Relaxed structures: MgCd

In MgCd, every Mg atom was replaced by Sc or Tl. Each began in the structure of MgCd, and the atoms and the lattice relaxed within its symmetry.

MgCd (Pmma), relaxed in PBEsol (VASP):
{"group": "Pmma", "cell": {"a": 4.923, "b": 3.205, "c": 5.187}, "sites": [["Cd", "2e", 0.25, 0, 0.8184], ["Mg", "2f", 0.25, 0.5, 0.3144]]}

MgCd (Pmma), relaxed in LDA (SIESTA):
{"group": "Pmma", "cell": {"a": 4.821, "b": 3.132, "c": 5.087}, "sites": [["Cd", "2e", 0.25, 0, 0.8199], ["Mg", "2f", 0.25, 0.5, 0.3151]]}

ScCd (Pm-3m), relaxed in PBEsol (VASP):
{"group": "Pm-3m", "cell": {"a": 3.486}, "sites": [["Cd", "1a", 0, 0, 0], ["Sc", "1b", 0.5, 0.5, 0.5]]}

TlCd (P4/mmm), relaxed in PBEsol (VASP):
{"group": "P4/mmm", "cell": {"a": 3.331, "c": 4.535}, "sites": [["Cd", "1a", 0, 0, 0], ["Tl", "1d", 0.5, 0.5, 0.5]]}

TlCd (P4/mmm), relaxed in LDA (SIESTA):
{"group": "P4/mmm", "cell": {"a": 3.253, "c": 4.469}, "sites": [["Cd", "1a", 0, 0, 0], ["Tl", "1d", 0.5, 0.5, 0.5]]}

TlCd (Pmma), held on the lattice of MgCd, relaxed in PBEsol (VASP):
{"group": "Pmma", "cell": {"a": 4.924, "b": 3.206, "c": 5.185}, "sites": [["Cd", "2e", 0.25, 0, 0.8194], ["Tl", "2f", 0.25, 0.5, 0.3104]]}
